Computed properties of La6Zn3Cd (Amm2)

This crystal was derived from La3Zn2 (I4/mmm) by replacing 25% of the Zn by Cd in an ordered pattern.

How was it computed?
The geometry is from r2SCAN (500 eV cutoff) under symmetry constraints. Values from PBEsol follow a separate relaxation.

Computing times, on virtual CPUs of a shared AMD EPYC server
Method | k-points | One run
r2SCAN | 7×7×7 | 4 min on 1 CPU
PBEsol | 7×7×7 | 2.7 min on 1 CPU
r2SCAN+SOC | 7×7×7 | 3 min on 4 CPUs
One run is the wall time to compute the 10-atom cell from scratch, at fixed geometry with those k-points, plus any analysis of its bands, orbitals and charges, which differs between methods.

The density of states is a broadened average over interpolated bands, and can be 20% or more from the value at the Fermi level itself.

Where are the atoms?
The crystal is orthorhombic (Amm2). Its primitive cell in JSON:
{"lattice_angstrom": [[3.8534, 3.8534, 0.0], [3.8532, -3.8532, 0.0], [-1.9267, -1.9267, -9.9451]], "species": ["Cd", "Zn", "Zn", "Zn", "La", "La", "La", "La", "La", "La"], "fractional": [[0.5919, 0.0, 0.1839], [0.0943, 0.5, 0.1885], [0.9055, 0.5, 0.811], [0.4057, 0.0, 0.8114], [0.9952, 0.0, 0.9903], [0.495, 0.5, 0.9899], [0.8217, 0.0, 0.6434], [0.3212, 0.5, 0.6425], [0.6848, 0.5, 0.3695], [0.1847, 0.0, 0.3695]]}

What does the calculation predict?
Property | r2SCAN | PBEsol
Formation energy (eV/atom) | −0.264 | −0.216
Volume per atom (Å³) | 29.53 | 27.44
Bulk modulus (GPa) | n/a | 32
Density of states within 0.4 eV of E_F (states/eV per atom) | 1.03 | 1.04

It has no band gap in r2SCAN, and the states at the Fermi level are mainly La d. The machine-learned potential PET-OMAD-S has no result, as it relaxes the crystal to another structure.

What is known of its stability?
At 0 K, r2SCAN finds no imaginary vibration at the zone centre. Its r2SCAN energy of mixing from La3Zn2 and La3Cd2 in the I4/mmm structure is +9 meV/atom.